Monoclinic CdHgZn6TeSe7 from first principles

This crystal was built from CdHgZn6Te8 (Cm; itself made from ZnTe by substitution) by replacing 87.5% of the Te by Se in an ordered pattern.

How was it computed?
The geometry is from r2SCAN (VASP, 450 eV cutoff) under symmetry constraints. Single-point runs followed with the hybrid HSE06 (VASP).

Computing times, on virtual CPUs of a shared Intel Xeon server
Method | k-points | One run
r2SCAN (VASP) | 6×4×6 | 4.8 min on 16 CPUs
HSEsol (VASP) | 3×2×3 | 7.1 min on 16 CPUs
HSE06 (VASP) | 3×2×3 | 7.4 min on 16 CPUs
One run is the wall time to compute the 16-atom cell from scratch, at fixed geometry with those k-points, plus any analysis of its bands, orbitals and charges, which differs between methods.

Spin-orbit coupling is left out of the properties listed below, though the crystal holds Hg and Te.

Where are the atoms?
data_CdHgZn6TeSe7
_symmetry_space_group_name_H-M 'Cm'
_symmetry_Int_Tables_number 8
_cell_length_a 28.175
_cell_length_b 4.119
_cell_length_c 7.123
_cell_angle_alpha 90
_cell_angle_beta 104.59
_cell_angle_gamma 90
loop_
_atom_site_label
_atom_site_fract_x
_atom_site_fract_y
_atom_site_fract_z
Zn1 0.9963 0 0.6652
Zn2 0.3754 0 0.709
Zn3 0.4966 0 0.1562
Zn4 0.8801 0 0.2124
Zn5 0.2509 0 0.9055
Zn6 0.7528 0 0.4364
Cd1 0.6242 0 0.96
Se1 0.9057 0 0.5752
Se2 0.2842 0 0.6191
Se3 0.4067 0 0.07
Te1 0.7842 0 0.1201
Se4 0.1616 0 0.8257
Se5 0.5264 0 0.8569
Se6 0.663 0 0.3338
Se7 0.0228 0 0.3544
Hg1 0.119 0 0.4502

What is known of its stability?
At 0 K, the machine-learned potential MACE-MPA-0 finds no imaginary vibration in a supercell of 32 atoms. Its r2SCAN energy of mixing from CdHgZn6Te8 and CdHgZn6Se8 in the Cm structure is +10 meV/atom.

What does the calculation predict?
Band gap (eV): r2SCAN gives 0.93, HSE06 gives 1.46
Formation energy (eV/atom): r2SCAN gives −0.693
Volume per atom (Å³): r2SCAN gives 25.00
Harmonic-mean electron mass (m_e): r2SCAN gives 0.103

In r2SCAN the gap is direct; the valence edge is mainly Se p and Te p; the conduction edge is mainly Zn s and Se s. PBEsol in the program VASP disagrees on the band gap, giving 0.41 eV.